W3CuAl2 (P2/m)

W3CuAl2 was built from Ti3CuAl2 (P2/m; itself made from TiAl by substitution) by replacing Ti by W.

We optimised the atoms and lattice with plane-wave r2SCAN in our DFT code, keeping the symmetry. For comparison we relaxed it with PBEsol (our DFT code).

Computing times, on virtual CPUs of a shared AMD EPYC server
Method | k-points | One run
r2SCAN (our DFT code) | 8×14×6 | 63 s on 1 CPU
PBEsol (our DFT code) | 8×14×6 | 59 s on 1 CPU
r2SCAN+rVV10 (VASP) | 8×14×6 | not given
HLE17 (VASP) | 8×14×6 | not given
HSE06 (our DFT code) | 7×11×5 | 48 s on 4 CPUs
One run is the wall time to compute the 6-atom cell from scratch, at fixed geometry with those k-points, plus any analysis of its bands, orbitals and charges, which differs between methods.

A machine-learned potential finds that this structure, once disturbed, distorts and gains at least 14 meV per atom. The plasma energy is the unscreened one, from the bands' slopes on the Fermi surface, which was sampled on a fine grid of its own, and not on the k-mesh. It is not the plasmon's energy, which is shifted by transitions between bands. Among metals that have been measured, Drude fits to optical data mostly come within 10% of such values for simple and noble metals. They are up to about 40% lower for transition metals and their compounds, and lower still for strongly correlated ones. The mean over directions is a root mean square. Spin-orbit coupling can matter with W: in tests on metals with 5d elements, it lowered the plasma energy by 5% typically and 17% at most. The product ρλ of resistivity and mean free path follows from the Fermi surface alone, which was sampled on a fine grid of its own, and not on the k-mesh. It assumes one mean free path λ for all electrons, and gives neither ρ nor λ by itself. The smaller it is, the less resistivity a thin film's or wire's surfaces add. As a guide to real films it is rough: among metals that have been measured, fits to resistivity against thickness match it for some, and are larger for most, at times tenfold. The mean over directions is a harmonic one. Spin-orbit coupling can matter with W: in tests on W and Pt, it raised ρλ by 10 to 25%.

The crystal is monoclinic (P2/m). Its primitive cell in extended XYZ format, in Å:
6
Lattice="4.9427 0 -0.193 0 2.677 0 -0.4193 0 6.7204" pbc="T T T"
Al 3.738 0 5.383
Al 0.786 0 1.144
W 1.28 1.338 5.542
W -0.21 1.338 3.36
W 3.243 1.338 0.985
Cu 2.262 0 3.264

At 0 K, PBEsol finds it unstable, with imaginary vibration at the zone centre (down to 33i cm⁻¹). In r2SCAN it is unstable against its elements.

Method | Formation energy (eV/atom) | Volume per atom (Å³) | Drude plasma energy (mean over directions), in eV | Resistivity times mean free path, ρλ (mean over directions), in 10⁻¹⁶ Ω m²
r2SCAN | 0.142 | 14.78 | 5.59 | 10.4
PBEsol | 0.148 | 14.63 | 5.52 | 10.1

It has no band gap in r2SCAN, and the states at the Fermi level are mainly W d. It has none in HSE06 either. The force field EAM disagrees on the volume per atom, giving 16.47 Å³.